Relaxed structures: KLaO2

In KLaO2, every K atom was replaced by Na or Rb. Each began in the structure of KLaO2, and the atoms and the lattice relaxed within its symmetry.

KLaO2 (R-3m), relaxed in LAK (VASP):
{"group": "R-3m", "cell": {"a": 3.744, "c": 18.701}, "sites": [["K", "3a", 0, 0, 0], ["La", "3b", 0, 0, 0.5], ["O", "6c", 0, 0, 0.2316]]}

KLaO2 (R-3m), relaxed in WC (SIESTA):
{"group": "R-3m", "cell": {"a": 3.695, "c": 18.418}, "sites": [["K", "3a", 0, 0, 0], ["La", "3b", 0, 0, 0.5], ["O", "6c", 0, 0, 0.2316]]}

NaLaO2 (R-3m), relaxed in PBEsol (VASP):
{"group": "R-3m", "cell": {"a": 3.645, "c": 16.574}, "sites": [["La", "3b", 0, 0, 0.5], ["Na", "3a", 0, 0, 0], ["O", "6c", 0, 0, 0.239]]}

NaLaO2 (R-3m), relaxed in LAK (VASP):
{"group": "R-3m", "cell": {"a": 3.691, "c": 16.614}, "sites": [["La", "3b", 0, 0, 0.5], ["Na", "3a", 0, 0, 0], ["O", "6c", 0, 0, 0.2406]]}

NaLaO2 (R-3m), relaxed in WC (SIESTA):
{"group": "R-3m", "cell": {"a": 3.652, "c": 16.599}, "sites": [["La", "3b", 0, 0, 0.5], ["Na", "3a", 0, 0, 0], ["O", "6c", 0, 0, 0.2395]]}

RbLaO2 (R-3m), relaxed in WC (SIESTA):
{"group": "R-3m", "cell": {"a": 3.716, "c": 19.279}, "sites": [["La", "3b", 0, 0, 0.5], ["O", "6c", 0, 0, 0.2282], ["Rb", "3a", 0, 0, 0]]}

RbLaO2 (R-3m), held on the lattice of KLaO2, relaxed in LDA (GPAW):
{"group": "R-3m", "cell": {"a": 3.664, "c": 18.124}, "sites": [["La", "3b", 0, 0, 0.5], ["O", "6c", 0, 0, 0.2296], ["Rb", "3a", 0, 0, 0]]}

RbLaO2 (R-3m), held on the lattice of KLaO2, relaxed in LAK (VASP):
{"group": "R-3m", "cell": {"a": 3.744, "c": 18.702}, "sites": [["La", "3b", 0, 0, 0.5], ["O", "6c", 0, 0, 0.2295], ["Rb", "3a", 0, 0, 0]]}

RbLaO2 (R-3m), held on the lattice of KLaO2, relaxed in WC (SIESTA):
{"group": "R-3m", "cell": {"a": 3.695, "c": 18.417}, "sites": [["La", "3b", 0, 0, 0.5], ["O", "6c", 0, 0, 0.2297], ["Rb", "3a", 0, 0, 0]]}
